Relaxed structures from a DFT study of W on Ga's site in GaSb (F-43m)

They can include metastable forms and reference structures, such as a clean host or a free molecule. Learned potentials proposed many of the starting structures, and made any amorphous part.

A periodic cell (Ga63Sb64W, atomic moments summing to 2.3 μB), relaxed in r2SCAN+rVV10:
128
Lattice="-12.2093 0 12.2093 0 12.2093 12.2093 -12.2093 12.2093 0" pbc="T T T"
Ga -6.097 6.099 0.001
Ga -9.16 6.111 3.05
Ga -3.05 0.011 3.052
Ga -6.106 3.057 3.051
Ga -12.212 9.162 3.062
Ga -6.102 9.156 3.053
Ga -9.09 12.2 3.121
Ga -12.201 15.256 3.059
Sb -4.578 4.581 4.579
Sb -7.632 7.635 4.578
Sb -10.678 10.685 4.58
Sb -13.731 13.736 4.582
Ga -6.104 0.009 6.105
Ga -9.159 3.057 6.104
Ga -3.05 3.056 6.105
Ga -12.209 6.099 6.112
Ga -6.105 6.108 6.105
Ga 0 6.103 6.101
Ga -15.256 9.156 6.108
Ga -9.157 9.156 6.108
Ga -12.204 12.208 6.107
Ga -6.101 12.209 6.108
Sb -7.631 4.581 7.631
Sb -10.682 7.629 7.632
Sb -4.578 7.635 7.631
Sb -13.732 10.687 7.633
Sb -7.629 10.687 7.627
Sb -16.786 13.74 7.633
Sb -10.679 13.74 7.63
Sb -13.733 16.791 7.632
Ga -3.113 12.197 9.095
Ga -9.158 0.011 9.159
Ga -6.105 3.056 9.159
Ga -15.263 6.107 9.155
Ga -9.164 6.096 9.163
Ga -3.05 6.108 9.159
Ga -18.311 9.158 9.163
Ga -12.207 9.155 9.158
Ga -6.111 9.155 9.155
Ga -15.259 12.21 9.159
Ga -9.154 12.211 9.155
Ga -12.206 15.263 9.158
Ga -9.16 18.321 9.161
Sb -10.689 4.565 10.691
Sb -13.735 7.632 10.683
Sb -7.633 7.628 10.683
Sb -16.785 10.688 10.687
Sb -10.681 10.687 10.682
Sb -4.582 10.682 10.678
Sb -19.837 13.735 10.687
Sb -13.734 13.741 10.685
Sb -7.629 13.74 10.681
Sb -16.786 16.791 10.685
Sb -10.684 16.794 10.685
Sb -13.735 19.85 10.683
W -12.206 0.099 12.215
Ga -12.209 6.103 12.21
Ga -6.108 6.102 12.209
Ga -21.36 9.163 12.207
Ga -15.26 9.155 12.211
Ga -9.158 9.156 12.209
Ga -3.05 9.17 12.21
Ga -18.313 12.207 12.215
Ga -12.209 12.209 12.21
Ga -6.104 12.208 12.205
Ga -21.363 15.252 12.217
Ga -15.261 15.263 12.213
Ga -9.156 15.263 12.208
Ga -3.053 15.251 12.203
Ga -12.208 18.323 12.211
Sb -13.728 4.565 13.73
Sb -16.786 7.629 13.737
Sb -10.682 7.631 13.737
Sb -19.84 10.684 13.741
Sb -13.737 10.687 13.738
Sb -7.632 10.687 13.733
Sb -16.789 13.74 13.739
Sb -10.684 13.741 13.735
Sb -4.581 13.737 13.735
Sb -19.841 16.787 13.739
Sb -13.733 16.794 13.734
Sb -7.632 16.793 13.735
Sb -16.789 19.842 13.729
Sb -10.682 19.855 13.737
Sb -13.7 22.92 13.714
Sb -22.827 13.692 13.807
Ga -15.256 6.096 15.256
Ga -12.21 9.156 15.261
Ga -6.104 9.159 15.257
Ga -15.264 12.211 15.265
Ga -9.159 12.21 15.26
Ga -18.309 15.267 15.268
Ga -12.211 15.264 15.262
Ga -21.362 18.317 15.265
Ga -15.257 18.321 15.259
Sb -13.735 7.629 16.786
Sb -16.791 10.687 16.79
Sb -10.686 10.687 16.787
Sb -13.738 13.74 16.789
Sb -7.632 13.74 16.787
Sb -19.807 13.752 16.821
Sb -22.887 16.789 16.789
Sb -16.78 16.798 16.784
Sb -10.684 16.793 16.787
Sb -19.835 19.846 16.791
Sb -13.732 19.835 16.797
Sb -16.786 22.892 16.789
Ga -15.263 9.155 18.308
Ga -9.161 9.158 18.313
Ga -12.214 12.208 18.313
Ga -21.359 15.267 18.32
Ga -15.265 15.266 18.312
Ga -18.313 18.312 18.315
Sb -13.74 10.682 19.836
Sb -10.683 13.736 19.837
Sb -16.813 13.75 19.816
Sb -19.843 16.799 19.849
Sb -13.74 16.787 19.844
Sb -22.899 19.842 19.839
Sb -16.791 19.844 19.838
Sb -19.838 22.892 19.841
Ga -12.207 9.169 21.367
Ga -18.315 15.266 21.364
Ga -12.213 15.256 21.36
Sb -13.793 13.695 22.825
Sb -16.782 16.785 22.888
Sb -19.831 19.835 22.896
Sb -22.917 22.922 22.926

A periodic cell (Ga63Sb64W, charge +1, atomic moments summing to 1.7 μB), relaxed in r2SCAN+rVV10:
128
Lattice="-12.2093 0 12.2093 0 12.2093 12.2093 -12.2093 12.2093 0" pbc="T T T"
Ga -3.071 3.074 0.029
Ga -6.1 6.103 0.01
Ga -9.132 9.138 0.024
Ga -3.073 0.028 3.074
Ga -6.11 3.063 3.062
Ga -0.026 3.073 3.071
Ga -9.15 6.104 3.06
Ga -3.06 6.113 3.061
Ga -12.188 9.136 3.077
Ga -6.101 9.154 3.061
Ga -9.136 12.189 3.074
Sb -4.578 4.581 4.58
Sb -7.628 7.631 4.581
Sb -10.684 10.684 4.589
Sb -13.738 13.74 4.589
Ga -6.104 0.013 6.105
Ga -9.15 3.062 6.101
Ga -3.059 3.062 6.11
Ga -12.201 6.103 6.11
Ga -6.105 6.105 6.105
Ga -0.008 6.103 6.101
Ga -15.259 9.163 6.111
Ga -9.15 9.155 6.108
Ga -3.058 9.155 6.103
Ga -12.211 12.212 6.111
Ga -6.104 12.205 6.106
Ga -9.159 15.262 6.112
Sb -7.63 4.581 7.631
Sb -10.683 7.634 7.631
Sb -4.58 7.631 7.629
Sb -13.734 10.685 7.634
Sb -7.63 10.686 7.631
Sb -16.785 13.737 7.633
Sb -10.684 13.735 7.633
Sb -13.734 16.789 7.632
Ga -9.133 0.026 9.138
Ga -12.183 3.074 9.141
Ga -6.098 3.063 9.15
Ga -9.149 6.113 9.149
Ga -0.019 9.138 9.137
Ga -3.071 12.188 9.139
Ga -15.259 6.115 9.16
Ga -3.058 6.104 9.151
Ga -18.308 9.162 9.161
Ga -12.207 9.16 9.159
Ga -6.108 9.154 9.151
Ga -15.26 12.212 9.159
Ga -9.159 12.209 9.159
Ga -12.21 15.262 9.159
Ga -6.111 15.261 9.161
Ga -9.16 18.312 9.162
Sb -10.68 4.594 10.682
Sb -13.733 7.636 10.685
Sb -7.63 7.634 10.684
Sb -16.784 10.685 10.685
Sb -10.683 10.684 10.685
Sb -4.588 10.683 10.685
Sb -19.827 13.741 10.68
Sb -13.735 13.736 10.684
Sb -7.633 13.735 10.685
Sb -16.786 16.79 10.685
Sb -10.684 16.787 10.685
Sb -13.735 19.834 10.682
W -12.208 0.006 12.213
Ga -9.137 3.075 12.182
Ga -12.209 6.113 12.211
Ga -6.108 6.104 12.202
Ga -3.074 9.137 12.188
Ga -15.26 9.16 12.211
Ga -9.158 9.16 12.209
Ga -18.306 12.212 12.208
Ga -12.209 12.211 12.21
Ga -6.111 12.212 12.212
Ga -15.26 15.262 12.21
Ga -9.158 15.262 12.211
Ga -12.208 18.312 12.211
Sb -13.737 4.594 13.739
Sb -16.787 7.634 13.736
Sb -10.684 7.636 13.735
Sb -19.827 10.686 13.737
Sb -13.734 10.684 13.735
Sb -7.633 10.685 13.735
Sb -22.882 13.745 13.744
Sb -16.784 13.735 13.735
Sb -10.682 13.736 13.736
Sb -4.59 13.74 13.741
Sb -19.84 16.791 13.745
Sb -13.733 16.788 13.734
Sb -7.631 16.789 13.736
Sb -16.795 19.835 13.742
Sb -10.681 19.834 13.738
Sb -13.741 22.886 13.744
Ga -9.158 6.114 15.26
Ga -12.21 9.16 15.262
Ga -6.109 9.163 15.26
Ga -15.259 12.21 15.261
Ga -9.158 12.211 15.261
Ga -18.307 15.262 15.26
Ga -12.208 15.262 15.261
Ga -15.258 18.312 15.259
Sb -13.735 7.634 16.789
Sb -16.787 10.686 16.789
Sb -10.684 10.685 16.786
Sb -19.836 13.746 16.792
Sb -13.733 13.735 16.786
Sb -7.632 13.737 16.787
Sb -22.883 16.79 16.787
Sb -16.787 16.792 16.788
Sb -10.684 16.789 16.788
Sb -19.837 19.842 16.79
Sb -13.743 19.834 16.797
Sb -16.792 22.889 16.793
Ga -9.158 9.162 18.309
Ga -12.206 12.212 18.31
Ga -15.259 15.262 18.308
Ga -18.314 18.315 18.315
Sb -13.732 10.683 19.831
Sb -16.789 13.746 19.838
Sb -10.678 13.738 19.833
Sb -19.839 16.791 19.841
Sb -13.745 16.79 19.842
Sb -22.885 19.834 19.832
Sb -16.789 19.842 19.838
Sb -19.833 22.888 19.834
Sb -13.741 13.743 22.888
Sb -16.786 16.79 22.885
Sb -19.83 19.834 22.887
Sb -22.886 22.89 22.891

A periodic cell (Ga63Sb64W, charge -1), relaxed in r2SCAN+rVV10:
128
Lattice="-12.2093 0 12.2093 0 12.2093 12.2093 -12.2093 12.2093 0" pbc="T T T"
Sb -4.579 4.579 4.576
Sb -7.632 7.633 4.577
Sb -10.682 10.682 4.575
Sb -13.737 13.736 4.574
Ga -3.05 3.048 6.098
Ga -12.212 6.106 6.103
Ga -6.106 6.106 6.103
Ga 0 6.106 6.103
Ga -9.162 9.161 6.1
Ga -12.21 12.21 6.096
Ga -6.106 12.211 6.104
Sb -7.633 4.579 7.63
Sb -10.681 7.63 7.629
Sb -4.58 7.633 7.629
Sb -13.735 10.684 7.628
Sb -7.631 10.681 7.628
Sb -16.789 13.738 7.629
Sb -10.684 13.735 7.628
Sb -13.739 16.788 7.628
Ga -6.111 3.049 9.159
Ga -9.163 6.101 9.16
Ga -3.053 6.106 9.156
Ga -12.212 9.156 9.154
Ga -6.103 9.161 9.159
Ga -15.265 12.208 9.154
Ga -9.157 12.211 9.154
Ga -12.209 15.263 9.154
Sb -10.685 4.575 10.681
Sb -13.736 7.63 10.683
Sb -7.632 7.63 10.678
Sb -16.791 10.684 10.683
Sb -10.684 10.683 10.68
Sb -4.578 10.682 10.679
Sb -19.844 13.736 10.681
Sb -13.737 13.736 10.681
Sb -7.63 13.735 10.682
Sb -16.791 16.788 10.68
Sb -10.684 16.79 10.682
Sb -13.739 19.837 10.679
W -12.216 0.009 12.207
Ga -12.212 6.098 12.209
Ga -6.106 6.106 12.209
Ga -15.265 9.156 12.207
Ga -9.157 9.156 12.209
Ga -18.323 12.209 12.21
Ga -12.21 12.21 12.208
Ga -6.099 12.21 12.207
Ga -21.369 15.261 12.218
Ga -15.265 15.263 12.21
Ga -9.156 15.264 12.207
Ga -12.21 18.32 12.209
Ga -15.261 21.366 12.214
Sb -13.738 4.574 13.734
Sb -16.79 7.63 13.737
Sb -10.685 7.63 13.733
Sb -19.845 10.681 13.736
Sb -13.738 10.683 13.735
Sb -7.63 10.684 13.733
Sb -22.916 13.713 13.709
Sb -16.791 13.734 13.734
Sb -10.683 13.737 13.735
Sb -4.577 13.736 13.734
Sb -19.837 16.791 13.733
Sb -13.736 16.789 13.734
Sb -7.63 16.788 13.736
Sb -16.79 19.838 13.731
Sb -10.681 19.839 13.737
Sb -13.714 22.912 13.707
Ga -15.259 6.101 15.255
Ga -9.158 6.103 15.261
Ga -18.319 9.162 15.256
Ga -12.21 9.156 15.262
Ga -6.104 9.156 15.261
Ga -21.371 12.219 15.257
Ga -15.265 12.211 15.262
Ga -9.157 12.208 15.262
Ga -24.409 15.259 15.258
Ga -18.318 15.262 15.262
Ga -12.212 15.264 15.263
Ga -6.101 15.257 15.256
Ga -15.264 18.317 15.262
Ga -9.161 18.316 15.258
Ga -12.219 21.368 15.256
Ga -15.259 24.406 15.256
Sb -13.74 7.63 16.786
Sb -16.791 10.681 16.787
Sb -10.686 10.684 16.788
Sb -19.84 13.73 16.788
Sb -13.737 13.735 16.788
Sb -7.631 13.739 16.787
Sb -22.896 16.79 16.79
Sb -16.788 16.787 16.785
Sb -10.682 16.788 16.788
Sb -19.841 19.84 16.786
Sb -13.733 19.839 16.787
Sb -16.791 22.893 16.788
Ga -15.26 9.161 18.316
Ga -9.158 9.155 18.315
Ga -12.212 12.209 18.32
Ga -6.106 12.208 18.313
Ga -21.367 15.262 18.31
Ga -15.264 15.262 18.315
Ga -9.163 15.258 18.318
Ga -18.315 18.313 18.313
Ga -15.264 21.365 18.311
Sb -13.739 10.681 19.841
Sb -16.791 13.731 19.836
Sb -10.684 13.736 19.841
Sb -19.842 16.786 19.84
Sb -13.735 16.791 19.835
Sb -22.898 19.838 19.838
Sb -16.789 19.84 19.839
Sb -19.839 22.893 19.836
Ga -15.262 12.218 21.366
Ga -18.313 15.262 21.364
Ga -12.221 15.262 21.364
Ga -21.366 18.317 21.365
Ga -15.264 18.313 21.364
Ga -24.412 21.367 21.369
Ga -18.317 21.365 21.364
Ga -21.372 24.406 21.369
Sb -13.715 13.714 22.909
Sb -16.793 16.791 22.893
Sb -19.84 19.839 22.896
Sb -22.924 22.918 22.917
Ga -15.262 15.259 24.405
Ga -18.315 18.315 24.416
Ga -21.374 21.369 24.408

A periodic cell (Ga63Sb64W, charge -2, atomic moments summing to 0.6 μB), relaxed in r2SCAN+rVV10:
128
Lattice="-12.2093 0 12.2093 0 12.2093 12.2093 -12.2093 12.2093 0" pbc="T T T"
Ga -6.112 9.16 3.046
Sb -4.578 4.574 4.576
Sb -7.634 7.629 4.577
Sb -10.686 10.679 4.571
Sb -13.74 13.735 4.574
Ga -6.106 6.102 6.105
Ga -9.166 9.161 6.1
Ga -3.049 9.16 6.109
Ga -12.213 12.21 6.096
Ga -15.259 15.257 6.102
Ga -12.207 18.317 6.109
Sb -7.634 4.575 7.632
Sb -10.682 7.626 7.629
Sb -4.578 7.629 7.632
Sb -13.737 10.682 7.626
Sb -7.63 10.68 7.627
Sb -16.791 13.735 7.629
Sb -10.686 13.734 7.626
Sb -13.739 16.789 7.629
Ga -9.169 6.094 9.167
Ga -12.216 9.154 9.155
Ga -6.103 9.161 9.163
Ga -15.269 12.207 9.156
Ga -9.158 12.212 9.155
Ga -18.321 15.255 9.164
Ga -12.211 15.266 9.156
Ga -15.255 18.321 9.165
Sb -10.687 4.561 10.683
Sb -13.737 7.624 10.684
Sb -7.631 7.626 10.681
Sb -16.794 10.681 10.683
Sb -10.683 10.679 10.681
Sb -4.574 10.678 10.683
Sb -19.848 13.735 10.681
Sb -13.738 13.736 10.68
Sb -7.629 13.733 10.685
Sb -16.791 16.79 10.68
Sb -10.686 16.791 10.684
Sb -13.737 19.851 10.683
W -12.212 0.028 12.206
Ga -12.215 6.088 12.211
Ga -15.269 9.154 12.209
Ga -9.158 9.153 12.213
Ga -18.328 12.208 12.21
Ga -12.213 12.21 12.21
Ga -6.096 12.211 12.211
Ga -21.374 15.25 12.23
Ga -15.267 15.264 12.212
Ga -9.158 15.267 12.208
Ga -18.315 18.315 12.216
Ga -12.212 18.328 12.21
Ga -6.113 18.32 12.205
Ga -15.252 21.38 12.231
Sb -13.74 4.563 13.736
Sb -16.792 7.626 13.737
Sb -10.687 7.622 13.734
Sb -19.85 10.68 13.736
Sb -13.738 10.679 13.736
Sb -7.627 10.682 13.734
Sb -22.92 13.705 13.715
Sb -16.794 13.733 13.734
Sb -10.683 13.735 13.736
Sb -4.574 13.737 13.738
Sb -19.841 16.789 13.731
Sb -13.736 16.791 13.733
Sb -7.631 16.79 13.736
Sb -16.79 19.839 13.73
Sb -10.685 19.853 13.734
Sb -13.7 22.942 13.692
Ga -12.235 21.382 15.246
Ga -15.257 6.097 15.255
Ga -12.21 9.153 15.266
Ga -21.373 12.221 15.26
Ga -15.268 12.21 15.264
Ga -9.158 12.207 15.265
Ga -24.404 15.254 15.263
Ga -18.319 15.265 15.264
Ga -12.214 15.265 15.264
Ga -6.105 15.257 15.256
Ga -21.367 18.31 15.267
Ga -15.267 18.319 15.264
Ga -9.167 18.321 15.253
Ga -18.312 21.364 15.267
Ga -15.256 24.401 15.254
Sb -13.739 7.626 16.789
Sb -16.793 10.68 16.789
Sb -10.685 10.681 16.792
Sb -19.84 13.732 16.789
Sb -13.735 13.733 16.79
Sb -7.63 13.734 16.789
Sb -22.899 16.791 16.791
Sb -16.788 16.788 16.786
Sb -10.683 16.791 16.788
Sb -19.843 19.841 16.788
Sb -13.733 19.84 16.786
Sb -16.79 22.897 16.788
Ga -18.316 12.217 18.315
Ga -12.212 12.209 18.326
Ga -21.369 15.267 18.312
Ga -15.266 15.265 18.316
Ga -9.165 15.256 18.317
Ga -18.318 18.315 18.316
Ga -12.217 18.318 18.311
Ga -21.367 21.365 18.321
Ga -15.269 21.365 18.31
Ga -18.317 24.413 18.316
Sb -13.738 10.679 19.846
Sb -16.791 13.734 19.838
Sb -10.682 13.736 19.846
Sb -19.845 16.788 19.841
Sb -13.734 16.792 19.835
Sb -22.898 19.839 19.839
Sb -16.79 19.841 19.841
Sb -19.841 22.896 19.839
Ga -15.263 12.22 21.37
Ga -18.316 15.267 21.366
Ga -12.233 15.251 21.368
Ga -21.369 18.32 21.366
Ga -15.27 18.311 21.365
Ga -24.401 21.378 21.378
Ga -18.323 21.365 21.365
Ga -21.377 24.399 21.375
Sb -13.719 13.706 22.916
Sb -16.798 16.793 22.896
Sb -19.843 19.84 22.896
Sb -22.936 22.938 22.928
Ga -15.267 15.256 24.4
Ga -21.382 21.381 24.396

A periodic cell (Ga63Sb64W, atomic moments summing to 2.3 μB), relaxed in r2SCAN+rVV10:
128
Lattice="-12.2093 0 12.2093 0 12.2093 12.2093 -12.2093 12.2093 0" pbc="T T T"
Ga -6.107 6.109 0.005
Ga -9.15 9.156 0.007
Ga -3.06 0.005 3.063
Ga -6.103 3.054 3.052
Ga -9.155 6.107 3.054
Ga -12.201 9.152 3.064
Ga -6.101 9.154 3.054
Ga -9.138 12.207 3.072
Ga -12.206 15.275 3.069
Sb -4.577 4.579 4.578
Sb -7.63 7.632 4.579
Sb -10.678 10.683 4.582
Sb -13.731 13.736 4.579
Ga -6.103 0.007 6.105
Ga -9.157 3.054 6.106
Ga -3.051 3.054 6.104
Ga -12.204 6.109 6.103
Ga -6.104 6.106 6.105
Ga -0.003 6.109 6.109
Ga -15.261 9.159 6.106
Ga -9.156 9.153 6.11
Ga -3.051 9.155 6.103
Ga -12.206 12.211 6.106
Ga -6.104 12.207 6.106
Ga -9.156 15.267 6.111
Sb -7.63 4.579 7.632
Sb -10.681 7.628 7.634
Sb -4.578 7.632 7.631
Sb -13.732 10.684 7.631
Sb -7.629 10.683 7.631
Sb -16.786 13.739 7.633
Sb -10.681 13.737 7.632
Sb -13.734 16.789 7.632
Ga -9.147 0.005 9.149
Ga -12.209 3.069 9.14
Ga -3.07 12.206 9.14
Ga -6.105 3.054 9.159
Ga -15.264 6.111 9.154
Ga -9.16 6.099 9.163
Ga -3.052 6.107 9.158
Ga -18.314 9.159 9.159
Ga -12.209 9.157 9.159
Ga -6.106 9.155 9.159
Ga -0.003 9.154 9.153
Ga -15.261 12.21 9.158
Ga -9.156 12.21 9.157
Ga -12.208 15.264 9.159
Ga -6.109 15.267 9.158
Ga -9.159 18.319 9.161
Sb -10.685 4.572 10.687
Sb -13.735 7.629 10.684
Sb -7.631 7.629 10.683
Sb -16.787 10.684 10.686
Sb -10.682 10.684 10.683
Sb -4.577 10.683 10.682
Sb -19.84 13.736 10.687
Sb -13.734 13.737 10.684
Sb -7.631 13.736 10.682
Sb -16.786 16.789 10.684
Sb -10.684 16.791 10.685
Sb -13.735 19.843 10.683
W -12.216 0.024 12.218
Ga -12.209 6.103 12.21
Ga -6.101 6.109 12.206
Ga -15.261 9.156 12.21
Ga -9.157 9.157 12.21
Ga -3.059 9.151 12.205
Ga -18.313 12.211 12.214
Ga -12.209 12.21 12.21
Ga -6.104 12.211 12.207
Ga -21.348 15.278 12.212
Ga -15.26 15.264 12.212
Ga -9.157 15.264 12.209
Ga -3.066 15.275 12.208
Ga -12.208 18.32 12.211
Sb -13.731 4.571 13.733
Sb -16.785 7.629 13.737
Sb -10.682 7.628 13.736
Sb -19.838 10.683 13.74
Sb -13.736 10.684 13.736
Sb -7.629 10.684 13.733
Sb -22.875 13.746 13.747
Sb -16.786 13.737 13.737
Sb -10.682 13.737 13.735
Sb -4.577 13.735 13.733
Sb -19.826 16.8 13.742
Sb -13.733 16.791 13.734
Sb -7.631 16.789 13.735
Sb -16.789 19.838 13.736
Sb -10.681 19.843 13.737
Sb -13.734 22.891 13.737
Ga -15.256 6.099 15.259
Ga -12.209 9.157 15.262
Ga -6.104 9.159 15.262
Ga -15.262 12.21 15.263
Ga -9.157 12.209 15.262
Ga -18.307 15.267 15.263
Ga -12.21 15.264 15.262
Ga -21.361 18.319 15.266
Ga -15.259 18.318 15.26
Sb -13.735 7.63 16.787
Sb -16.788 10.683 16.789
Sb -10.685 10.684 16.789
Sb -19.83 13.745 16.796
Sb -13.736 13.737 16.786
Sb -7.632 13.738 16.786
Sb -22.884 16.799 16.799
Sb -16.784 16.792 16.786
Sb -10.683 16.789 16.787
Sb -19.836 19.844 16.792
Sb -13.734 19.838 16.791
Sb -16.792 22.891 16.794
Ga -9.156 9.159 18.315
Ga -12.213 12.211 18.315
Ga -15.261 15.267 18.309
Ga -18.313 18.314 18.314
Sb -13.736 10.682 19.841
Sb -16.794 13.744 19.832
Sb -10.685 13.735 19.841
Sb -19.841 16.792 19.844
Sb -13.74 16.8 19.828
Sb -22.892 19.841 19.84
Sb -16.791 19.844 19.838
Sb -19.834 22.893 19.836
Sb -13.744 13.745 22.877
Sb -16.797 16.8 22.886
Sb -19.838 19.841 22.895
Sb -22.897 22.903 22.899

A periodic cell (Ga26Sb27W, charge +1, atomic moments summing to 1.7 μB), relaxed in r2SCAN+rVV10:
54
Lattice="9.157 0 -9.157 0 9.157 -9.157 9.157 9.157 0" pbc="T T T"
Sb 10.643 10.667 -16.837
Sb 13.716 13.719 -16.776
Sb 16.74 16.757 -16.744
Ga 12.217 9.17 -15.254
Sb 10.694 13.718 -13.754
Sb 10.689 7.64 -13.732
Sb 7.637 10.687 -13.716
Sb 13.734 10.721 -13.737
Sb 16.778 13.723 -13.72
Sb 13.734 16.798 -13.733
Ga 6.109 6.114 -12.203
Ga 9.159 9.148 -12.201
Ga 15.252 9.169 -12.218
Ga 12.198 12.206 -12.196
Sb 10.686 4.597 -10.688
Sb 7.634 7.63 -10.681
Sb 13.729 7.642 -10.69
Sb 4.602 10.688 -10.677
Sb 10.68 10.678 -10.681
Sb 7.641 13.736 -10.672
Sb 13.752 13.72 -10.69
Sb 10.736 16.754 -10.72
Sb 16.817 10.68 -10.643
Ga 9.156 6.106 -9.156
Ga 6.115 9.149 -9.155
Ga 12.199 9.148 -9.158
Ga 9.156 12.197 -9.157
W 9.149 18.213 -9.167
Ga 6.093 3.065 -9.113
Ga 3.088 6.081 -9.121
Sb 7.627 4.596 -7.624
Sb 4.588 7.642 -7.619
Sb 10.678 7.63 -7.633
Sb 7.632 10.678 -7.632
Sb 13.71 10.684 -7.635
Sb 10.671 13.732 -7.64
Ga 6.082 0.059 -6.079
Ga 3.047 3.063 -6.103
Ga 9.129 3.06 -6.1
Ga 0.023 6.084 -6.074
Ga 6.099 6.105 -6.09
Ga 12.205 6.115 -6.108
Ga 9.155 9.149 -6.111
Ga 6.118 12.205 -6.115
Sb 4.577 4.573 -4.578
Sb 7.628 7.639 -4.578
Sb 10.674 10.685 -4.596
Ga 3.076 0.061 -3.071
Ga 0.031 3.065 -3.057
Ga 3.061 6.106 -3.061
Ga 9.142 6.08 -3.08
Ga 6.11 3.066 -3.049
Ga 3.061 3.064 -0.035
Ga 6.071 6.082 -0.024

A periodic cell (Ga26Sb27W, charge +1, net moment 2 μB), relaxed in HSE06:
54
Lattice="9.157 0 -9.157 0 9.157 -9.157 9.157 9.157 0" pbc="T T T"
Sb 10.647 10.665 -16.83
Sb 13.722 13.723 -16.786
Sb 16.741 16.755 -16.742
Ga 12.217 9.171 -15.255
Sb 10.691 7.648 -13.73
Sb 7.64 10.69 -13.719
Sb 13.736 10.714 -13.735
Sb 10.686 13.724 -13.747
Sb 16.786 13.726 -13.723
Sb 13.734 16.787 -13.735
Ga 6.11 6.109 -12.202
Ga 9.159 9.152 -12.2
Ga 15.254 9.168 -12.214
Ga 12.199 12.21 -12.198
Sb 10.686 4.599 -10.685
Sb 7.634 7.632 -10.681
Sb 13.729 7.646 -10.689
Sb 4.6 10.689 -10.676
Sb 10.681 10.684 -10.681
Sb 7.639 13.733 -10.676
Sb 13.746 13.725 -10.684
Sb 10.734 16.756 -10.723
Sb 16.814 10.681 -10.649
Ga 9.157 6.108 -9.156
Ga 6.115 9.152 -9.154
Ga 12.2 9.151 -9.158
Ga 9.158 12.199 -9.155
W 9.146 18.21 -9.166
Ga 6.099 3.064 -9.116
Ga 3.085 6.087 -9.117
Sb 7.63 4.598 -7.625
Sb 4.588 7.647 -7.62
Sb 10.68 7.631 -7.633
Sb 7.633 10.683 -7.631
Sb 13.713 10.688 -7.635
Sb 10.675 13.732 -7.635
Ga 6.08 0.057 -6.078
Ga 3.049 3.065 -6.102
Ga 9.132 3.058 -6.106
Ga 0.032 6.088 -6.071
Ga 6.101 6.112 -6.093
Ga 12.204 6.107 -6.11
Ga 9.156 9.151 -6.112
Ga 6.116 12.21 -6.114
Sb 4.579 4.581 -4.578
Sb 7.626 7.646 -4.58
Sb 10.674 10.687 -4.595
Ga 3.078 0.057 -3.075
Ga 0.032 3.063 -3.052
Ga 6.11 3.066 -3.051
Ga 3.061 6.111 -3.059
Ga 9.133 6.087 -3.081
Ga 3.054 3.059 -0.033
Ga 6.074 6.085 -0.031

A periodic cell (Ga26Sb27W, charge -1), relaxed in HSE06:
54
Lattice="9.157 0 -9.157 0 9.157 -9.157 9.157 9.157 0" pbc="T T T"
Ga 15.263 15.264 -18.311
Sb 10.662 10.673 -16.807
Sb 13.725 13.741 -16.802
Sb 16.821 16.807 -16.842
Ga 12.208 9.187 -15.264
Ga 15.261 12.225 -15.269
Ga 12.216 15.268 -15.255
Ga 18.295 15.271 -15.28
Sb 10.678 7.64 -13.754
Sb 7.621 10.694 -13.752
Sb 13.73 10.713 -13.74
Sb 10.669 13.743 -13.745
Sb 16.791 13.747 -13.739
Sb 13.73 16.832 -13.741
Ga 12.2 6.121 -12.217
Ga 9.149 9.163 -12.227
Ga 15.25 9.181 -12.218
Ga 12.201 12.225 -12.21
Ga 18.295 12.215 -12.209
Ga 9.161 15.264 -12.208
Ga 15.246 15.271 -12.224
Sb 10.682 4.59 -10.695
Sb 7.623 7.639 -10.692
Sb 13.734 7.636 -10.691
Sb 4.562 10.692 -10.692
Sb 10.677 10.686 -10.689
Sb 16.794 10.671 -10.678
Sb 7.62 13.736 -10.694
Sb 13.732 13.746 -10.678
Sb 10.627 16.808 -10.649
W 9.144 0.024 -9.166
Ga 12.197 3.055 -9.153
Ga 9.151 6.106 -9.162
Ga 6.089 9.162 -9.164
Ga 12.213 9.16 -9.159
Ga 9.153 12.217 -9.161
Ga 15.26 12.211 -9.174
Ga 12.189 15.271 -9.174
Sb 7.617 4.59 -7.632
Sb 4.561 7.64 -7.636
Sb 10.68 7.634 -7.633
Sb 7.625 10.687 -7.635
Sb 13.736 10.694 -7.635
Sb 10.68 13.742 -7.632
Ga 9.162 3.057 -6.117
Ga 6.097 6.121 -6.112
Ga 15.279 9.142 -6.137
Ga 9.155 9.16 -6.098
Ga 12.201 12.209 -6.11
Sb 4.57 4.59 -4.587
Sb 7.622 7.638 -4.576
Sb 10.677 10.695 -4.575
Ga 6.095 3.051 -3.061
Ga 12.177 9.142 -3.035

A periodic cell (Ga26Sb27W, charge -2, net moment 1 μB), relaxed in HSE06:
54
Lattice="9.157 0 -9.157 0 9.157 -9.157 9.157 9.157 0" pbc="T T T"
Ga 12.208 12.206 -18.285
Ga 15.29 15.279 -18.282
Sb 16.893 16.855 -16.92
Sb 13.728 13.756 -16.796
Sb 10.733 10.687 -16.715
Ga 15.248 12.229 -15.259
Ga 18.261 15.281 -15.309
Ga 15.307 18.254 -15.325
Ga 9.17 12.214 -15.247
Ga 12.223 15.269 -15.242
Sb 10.665 7.614 -13.752
Sb 7.608 10.682 -13.754
Sb 13.725 10.699 -13.741
Sb 10.671 13.756 -13.734
Sb 16.787 13.754 -13.736
Sb 13.726 16.854 -13.736
Ga 12.188 6.103 -12.201
Ga 9.148 9.159 -12.228
Ga 15.226 9.157 -12.239
Ga 6.091 12.192 -12.209
Ga 12.208 12.23 -12.216
Ga 18.264 12.19 -12.211
Ga 9.183 15.28 -12.177
Ga 15.23 15.268 -12.231
Ga 12.133 18.25 -12.153
Sb 10.669 4.558 -10.688
Sb 7.616 7.631 -10.691
Sb 13.737 7.62 -10.682
Sb 16.754 10.625 -10.714
Sb 4.545 10.679 -10.695
Sb 10.675 10.691 -10.692
Sb 7.61 13.741 -10.699
Sb 13.726 13.755 -10.67
Sb 10.528 16.862 -10.567
Ga 9.148 6.094 -9.161
Ga 6.079 9.159 -9.16
Ga 12.213 9.16 -9.161
Ga 9.146 12.227 -9.159
Ga 15.254 12.187 -9.2
Ga 12.146 15.287 -9.204
W 9.167 0.17 -9.124
Sb 7.617 4.562 -7.64
Sb 4.555 7.614 -7.643
Sb 10.677 7.629 -7.629
Sb 7.617 10.687 -7.631
Sb 13.742 10.683 -7.627
Sb 10.682 13.744 -7.624
Ga 6.102 6.103 -6.118
Ga 3.074 9.143 -6.076
Ga 9.149 9.159 -6.091
Ga 12.196 12.194 -6.11
Sb 4.564 4.579 -4.582
Sb 7.623 7.62 -4.571
Sb 10.681 10.684 -4.561
